Computed properties of TiNb2MoO6 (R3)

TiNb2MoO6 was built from TiV2MoO6 (R3) by replacing V by Nb.

Structure relaxed by PBEsol in the program VASP. Also run on that structure: MS-PBEl (VASP). Relaxed separately: the machine-learned potential MACE-MPA-0.

Computing times, on virtual CPUs of a shared Intel Xeon server
Method | k-points | One run
PBEsol (VASP) | 8×8×8 | not given
MS-PBEl (VASP) | 8×8×8 | not given
MACE-MPA-0 | n/a | under 1 s on 1 CPU
PBEsol+DMFT (w2dynamics) | 8×8×8 | 18 min on 16 CPUs
One run is the wall time to compute the 10-atom cell from scratch, at fixed geometry with those k-points, plus any analysis of its bands, orbitals and charges, which differs between methods. DMFT's k-points and times are for primitive cells, which can have fewer atoms, and one run covers its bands and all the iterations of its loop.

PBEsol often misses the gap of magnetic compounds like this one. Optical values are for the mean permittivity over polarisations, from direct transitions, broadened by 0.1 eV or more, and lack excitons, local fields and phonons. They have a k-mesh of their own (12×12×12), which can leave them a few per cent off. Where d or f shells are partly filled, semilocal DFT can put their empty levels several eV too low, or make an insulator a metal, and the spectrum is then far off. In tests on known crystals, the index and extinction at 193 nm were typically 0.1 off, and at times 0.6. MS-PBEl is a meta-GGA “made simple”, meant for molecules on metals. The density of states is a broadened average over interpolated bands, and can be 20% or more from the value at the Fermi level itself. The spins were started parallel, and another order may lie lower.

Formation energy (eV/atom): PBEsol gives −2.351
Spin moment per atom (μB): PBEsol gives 0.20, MS-PBEl gives 0.20
Volume per atom (Å³): PBEsol gives 10.92, MACE-MPA-0 gives 12.18
Reflectance at 589 nm (%): PBEsol gives 45.1
Refractive index at 589 nm: PBEsol gives 2.91
Extinction coefficient at 193 nm: PBEsol gives 0.95
Bulk modulus (GPa): MACE-MPA-0 gives 194
Density of states at E_F (states/eV per atom): PBEsol gives 0.41, MS-PBEl gives 0.20

It has no band gap in PBEsol, and the states at the Fermi level are mainly Nb d and Ti d. Dynamical mean-field theory (PBEsol+DMFT in w2dynamics; U = 3.7 eV and J = 0.53 eV on Mo d; U = 3.1 eV and J = 0.48 eV on Nb d; U = 4.6 eV and J = 0.57 eV on Ti d; a static U of 8 eV on O p) describes the paramagnet at 600 K. Such results depend on U and J, and some true Mott insulators stay metals. The paramagnet is a bad metal, in which d electrons of Nb scatter too strongly to form quasiparticles, so it has no mass enhancement. It has unscreened d moments of up to 0.8 μB.

At 0 K, MACE-MPA-0 finds no imaginary vibration in a supercell of 80 atoms.

Trigonal, R3 (No. 146, hexagonal axes), with a = 4.913 Å, c = 15.671 Å
O 9b (0.3237, 0.3226, 0.0989), 9b (0.3406, 0.0008, 0.2708)
Ti 3a (0, 0, 0.0117)
Nb 3a (0, 0, 0.1905), 3a (0, 0, 0.6898)
Mo 3a (0, 0, 0.5144)